Computed properties of SrCaS4 (C2/m)

This crystal was derived from SrCaO4 (C2/m) by replacing O by S.

How was it computed?
We optimised the atoms and lattice with plane-wave r2SCAN in VASP, keeping the symmetry. We then ran G0W0@r2SCAN (VASP) on the result. For comparison we relaxed it with PBEsol (VASP).

Computing times, on virtual CPUs of a shared AMD EPYC server
Method | k-points | One run
r2SCAN (VASP) | 8×8×5 | 5.3 min on 2 CPUs
PBEsol (VASP) | 8×8×5 | 3.7 min on 1 CPU
TASK (VASP) | 8×8×5 | 13 min on 1 CPU
B1WC (VASP) | 4×4×3 | 2.7 min on 16 CPUs
HSE06 (VASP) | 4×4×3 | 5.5 min on 16 CPUs
G0W0@r2SCAN (VASP) | 4×4×2 | 51 min on 16 CPUs
evGW0@PBEsol (VASP) | 4×4×2 | 36 min on 16 CPUs
One run is the wall time to compute the 6-atom cell from scratch, at fixed geometry with those k-points, plus any analysis of its bands, orbitals and charges, which differs between methods.

A machine-learned potential finds that this structure, once disturbed, distorts and gains at least 32 meV per atom. The G0W0@r2SCAN gap is rough, as its basis and k-mesh aren't fully converged. The formation energy's elemental references include the S8 molecule.

What does the calculation predict?
Property | r2SCAN | G0W0@r2SCAN | PBEsol
Band gap (eV) | 0.71 | 2.37 | 0.16
Formation energy (eV/atom) | −1.524 | n/a | −1.352
Volume per atom (Å³) | 25.16 | n/a | 24.11
Bulk modulus (GPa) | 46 | n/a | 47
Shear modulus (GPa) | 14 | n/a | 12
Debye temperature from elasticity (K) | 251 | n/a | 234

In r2SCAN the gap is direct; the valence edge is mainly S p; the conduction edge is mainly S p and S s. The self-consistent evGW0@PBEsol in the program VASP gives a band gap of 2.30 eV.

What is known of its stability?
At 0 K, the machine-learned potential MACE-MPA-0 finds no imaginary vibration in a supercell of 48 atoms.

Where are the atoms?
The crystal is monoclinic (C2/m). Its primitive cell in fractional coordinates:
a, b, c = 4.63, 4.63, 7.296 Å; α, β, γ = 89.68°, 89.68°, 74.86°
S 0.1071 0.1071 0.4041
S 0.8929 0.8929 0.5959
S 0.4021 0.4021 0.1062
S 0.5979 0.5979 0.8938
Ca 0.5 0.5 0.5
Sr 0 0 0